Relaxed structures: BaMoO4

The crystal structure of BaMoO4 was changed from I41/a to P21/m or I41/amd. The composition was held, and the atoms and the lattice relaxed within each structure's symmetry.

BaMoO4 (P21/m), relaxed in r2SCAN (VASP):
{"group": "P2_1/m", "cell": {"a": 4.723, "b": 5.881, "c": 7.498, "beta": 98.7}, "sites": [["Ba", "2e", 0.158, 0.25, 0.3165], ["Mo", "2e", 0.4345, 0.25, 0.7895], ["O", "2e", 0.1927, 0.75, 0.2109], ["O", "2e", 0.363, 0.25, 0.0132], ["O", "4f", 0.306, 0.0088, 0.6559]]}

BaMoO4 (P21/m), relaxed in LDA (GPAW):
{"group": "P2_1/m", "cell": {"a": 4.557, "b": 5.776, "c": 7.309, "beta": 100.36}, "sites": [["Ba", "2e", 0.151, 0.25, 0.3137], ["Mo", "2e", 0.4471, 0.25, 0.791], ["O", "2e", 0.1708, 0.75, 0.2064], ["O", "2e", 0.3851, 0.25, 0.0181], ["O", "4f", 0.3143, 0.0092, 0.6532]]}

BaMoO4 (I41/amd), relaxed in LDA (GPAW):
{"group": "I4_1/amd", "origin": 2, "cell": {"a": 7.865, "c": 6.989}, "sites": [["Ba", "4b", 0, 0.25, 0.375], ["Mo", "4a", 0, 0.25, 0.875], ["O", "16h", 0, 0.0753, 0.7214]]}
